Relaxed structures: Cu8Ge

In Cu8Ge, every Ge atom was replaced by Ga or Pb. Each began in the structure of Cu8Ge, and the atoms and the lattice relaxed within its symmetry.

Cu8Ga (I4/mmm), relaxed in r2SCAN (VASP):
{"group": "I4/mmm", "cell": {"a": 7.655, "c": 3.622}, "sites": [["Cu", "8h", 0.1681, 0.1681, 0.5], ["Cu", "8i", 0, 0.3354, 0], ["Ga", "2a", 0, 0, 0]]}

Cu8Ga (I4/mmm), relaxed in PBEsol (GPAW):
{"group": "I4/mmm", "cell": {"a": 7.649, "c": 3.625}, "sites": [["Cu", "8h", 0.1683, 0.1683, 0.5], ["Cu", "8i", 0, 0.3355, 0], ["Ga", "2a", 0, 0, 0]]}

Cu8Pb (I4/mmm), relaxed in PBEsol (GPAW):
{"group": "I4/mmm", "cell": {"a": 7.88, "c": 3.753}, "sites": [["Cu", "8h", 0.178, 0.178, 0.5], ["Cu", "8i", 0, 0.3438, 0], ["Pb", "2a", 0, 0, 0]]}

Cu8Pb (I4/mmm), held on the lattice of Cu8Ge, relaxed in r2SCAN (VASP):
{"group": "I4/mmm", "cell": {"a": 7.615, "c": 3.684}, "sites": [["Cu", "8h", 0.1771, 0.1771, 0.5], ["Cu", "8i", 0, 0.3435, 0], ["Pb", "2a", 0, 0, 0]]}

Cu8Pb (I4/mmm), held on the lattice of Cu8Ge, relaxed in PBEsol (GPAW):
{"group": "I4/mmm", "cell": {"a": 7.617, "c": 3.672}, "sites": [["Cu", "8h", 0.1765, 0.1765, 0.5], ["Cu", "8i", 0, 0.3429, 0], ["Pb", "2a", 0, 0, 0]]}
